Relaxed structures: IrSn

Superlattices of IrSn and IrGe were built with (11-20) interfaces. Each has n planes of Sn and then n of Ge, and n was varied. Each stands free: its atoms and lattice relaxed, so the two kinds of layer share one in-plane lattice. The two pure crystals are given unstrained, in the same structure.

Ir2SnGe (Pmma), 1 + 1 superlattice, unstable to distortion according to a learned potential, relaxed in PBEsol (Quantum ESPRESSO):
{"group": "Pmma", "cell": {"a": 5.536, "b": 3.844, "c": 6.647}, "sites": [["Ge", "2e", 0.25, 0, 0.6654], ["Ir", "2a", 0, 0, 0], ["Ir", "2d", 0, 0.5, 0.5], ["Sn", "2f", 0.25, 0.5, 0.1671]]}

Ir2SnGe (Pbcm), 2 + 2 superlattice, unstable to distortion according to a learned potential, relaxed in PBEsol (Quantum ESPRESSO):
{"group": "Pbcm", "cell": {"a": 7.363, "b": 6.733, "c": 5.581}, "sites": [["Ge", "4d", 0.3733, 0.5551, 0.25], ["Ir", "4c", 0.1597, 0.75, 0], ["Ir", "4c", 0.4099, 0.25, 0], ["Sn", "4d", 0.1234, 0.0944, 0.25]]}
